Relaxed structures: Mg12PtIn3

In Mg12PtIn3, one In atom in 6 (site 2 of 2) was replaced by Cd, Sn or Hg. All runs used one cell of 32 atoms, in which the atoms and the lattice relaxed.

Mg12PtIn3 (P4/mmm), relaxed in r2SCAN:
{"group": "P4/mmm", "cell": {"a": 4.382, "c": 17.452}, "sites": [["In", "1d", 0.5, 0.5, 0.5], ["In", "2h", 0.5, 0.5, 0.2405], ["Mg", "1a", 0, 0, 0], ["Mg", "1b", 0, 0, 0.5], ["Mg", "2g", 0, 0, 0.2397], ["Mg", "4i", 0, 0.5, 0.1083], ["Mg", "4i", 0, 0.5, 0.3707], ["Pt", "1c", 0.5, 0.5, 0]]}

Mg12PtIn3 (P4/mmm), relaxed in PBEsol:
{"group": "P4/mmm", "cell": {"a": 4.365, "c": 17.477}, "sites": [["In", "1d", 0.5, 0.5, 0.5], ["In", "2h", 0.5, 0.5, 0.2404], ["Mg", "1a", 0, 0, 0], ["Mg", "1b", 0, 0, 0.5], ["Mg", "2g", 0, 0, 0.2398], ["Mg", "4i", 0, 0.5, 0.1084], ["Mg", "4i", 0, 0.5, 0.3709], ["Pt", "1c", 0.5, 0.5, 0]]}

Cd substituting for In (site 2 of 2) in Mg12PtIn3 (P4/mmm), 1 in 6, relaxed in r2SCAN:
{"group": "I4mm", "cell": {"a": 6.177, "c": 35.026}, "sites": [["Cd", "2a", 0, 0, 0.1204], ["In", "2a", 0, 0, 0.25], ["In", "2a", 0, 0, 0.3797], ["In", "2a", 0, 0, 0.6197], ["In", "2a", 0, 0, 0.7496], ["In", "2a", 0, 0, 0.8796], ["Mg", "4b", 0, 0.5, 0], ["Mg", "4b", 0, 0.5, 0.1198], ["Mg", "4b", 0, 0.5, 0.25], ["Mg", "4b", 0, 0.5, 0.3803], ["Mg", "8c", 0.249, 0.249, 0.185], ["Mg", "8c", 0.2493, 0.2493, 0.0543], ["Mg", "8c", 0.2498, 0.2498, 0.8147], ["Mg", "8c", 0.2499, 0.2499, 0.9459], ["Pt", "2a", 0, 0, 0.0006], ["Pt", "2a", 0, 0, 0.5002]]}

Cd substituting for In (site 2 of 2) in Mg12PtIn3 (P4/mmm), 1 in 6, relaxed in PBEsol:
{"group": "I4mm", "cell": {"a": 6.152, "c": 35.086}, "sites": [["Cd", "2a", 0, 0, 0.1203], ["In", "2a", 0, 0, 0.25], ["In", "2a", 0, 0, 0.3798], ["In", "2a", 0, 0, 0.6196], ["In", "2a", 0, 0, 0.7495], ["In", "2a", 0, 0, 0.8797], ["Mg", "4b", 0, 0.5, 0.0001], ["Mg", "4b", 0, 0.5, 0.1197], ["Mg", "4b", 0, 0.5, 0.25], ["Mg", "4b", 0, 0.5, 0.3804], ["Mg", "8c", 0.2489, 0.2489, 0.1849], ["Mg", "8c", 0.2492, 0.2492, 0.0544], ["Mg", "8c", 0.2498, 0.2498, 0.8147], ["Mg", "8c", 0.2499, 0.2499, 0.946], ["Pt", "2a", 0, 0, 0.0006], ["Pt", "2a", 0, 0, 0.5002]]}

Sn substituting for In (site 2 of 2) in Mg12PtIn3 (P4/mmm), 1 in 6, relaxed in r2SCAN:
{"group": "I4mm", "cell": {"a": 6.211, "c": 34.775}, "sites": [["In", "2a", 0, 0, 0.2497], ["In", "2a", 0, 0, 0.38], ["In", "2a", 0, 0, 0.62], ["In", "2a", 0, 0, 0.7503], ["In", "2a", 0, 0, 0.88], ["Mg", "4b", 0, 0.5, 0.0001], ["Mg", "4b", 0, 0.5, 0.1195], ["Mg", "4b", 0, 0.5, 0.2499], ["Mg", "4b", 0, 0.5, 0.3804], ["Mg", "8c", 0.2495, 0.2495, 0.685], ["Mg", "8c", 0.2496, 0.2496, 0.3149], ["Mg", "8c", 0.2497, 0.2497, 0.5541], ["Mg", "8c", 0.2499, 0.2499, 0.446], ["Pt", "2a", 0, 0, 0.4999], ["Pt", "2a", 0, 0, 0.9998], ["Sn", "2a", 0, 0, 0.1205]]}

Sn substituting for In (site 2 of 2) in Mg12PtIn3 (P4/mmm), 1 in 6, relaxed in PBEsol:
{"group": "I4mm", "cell": {"a": 6.19, "c": 34.794}, "sites": [["In", "2a", 0, 0, 0.2496], ["In", "2a", 0, 0, 0.3802], ["In", "2a", 0, 0, 0.6199], ["In", "2a", 0, 0, 0.7502], ["In", "2a", 0, 0, 0.8801], ["Mg", "4b", 0, 0.5, 0.0002], ["Mg", "4b", 0, 0.5, 0.1196], ["Mg", "4b", 0, 0.5, 0.2498], ["Mg", "4b", 0, 0.5, 0.3803], ["Mg", "8c", 0.2495, 0.2495, 0.685], ["Mg", "8c", 0.2497, 0.2497, 0.3148], ["Mg", "8c", 0.2497, 0.2497, 0.5542], ["Mg", "8c", 0.2499, 0.2499, 0.4461], ["Pt", "2a", 0, 0, 0.4999], ["Pt", "2a", 0, 0, 0.9998], ["Sn", "2a", 0, 0, 0.1205]]}

Hg substituting for In (site 2 of 2) in Mg12PtIn3 (P4/mmm), 1 in 6, relaxed in r2SCAN:
{"group": "I4mm", "cell": {"a": 6.169, "c": 34.959}, "sites": [["Hg", "2a", 0, 0, 0.1208], ["In", "2a", 0, 0, 0.2497], ["In", "2a", 0, 0, 0.3798], ["In", "2a", 0, 0, 0.6198], ["In", "2a", 0, 0, 0.7491], ["In", "2a", 0, 0, 0.8795], ["Mg", "4b", 0, 0.5, 0.0005], ["Mg", "4b", 0, 0.5, 0.1198], ["Mg", "4b", 0, 0.5, 0.2495], ["Mg", "4b", 0, 0.5, 0.3802], ["Mg", "8c", 0.2485, 0.2485, 0.1845], ["Mg", "8c", 0.2485, 0.2485, 0.0549], ["Mg", "8c", 0.2498, 0.2498, 0.8144], ["Mg", "8c", 0.25, 0.25, 0.9462], ["Pt", "2a", 0, 0, 0.0008], ["Pt", "2a", 0, 0, 0.5004]]}

Hg substituting for In (site 2 of 2) in Mg12PtIn3 (P4/mmm), 1 in 6, relaxed in PBEsol:
{"group": "I4mm", "cell": {"a": 6.146, "c": 35.012}, "sites": [["Hg", "2a", 0, 0, 0.1206], ["In", "2a", 0, 0, 0.2497], ["In", "2a", 0, 0, 0.3799], ["In", "2a", 0, 0, 0.6196], ["In", "2a", 0, 0, 0.7491], ["In", "2a", 0, 0, 0.8796], ["Mg", "4b", 0, 0.5, 0.0006], ["Mg", "4b", 0, 0.5, 0.1198], ["Mg", "4b", 0, 0.5, 0.2495], ["Mg", "4b", 0, 0.5, 0.3803], ["Mg", "8c", 0.2485, 0.2485, 0.1844], ["Mg", "8c", 0.2486, 0.2486, 0.0549], ["Mg", "8c", 0.2498, 0.2498, 0.8144], ["Mg", "8c", 0.2499, 0.2499, 0.9462], ["Pt", "2a", 0, 0, 0.0008], ["Pt", "2a", 0, 0, 0.5005]]}
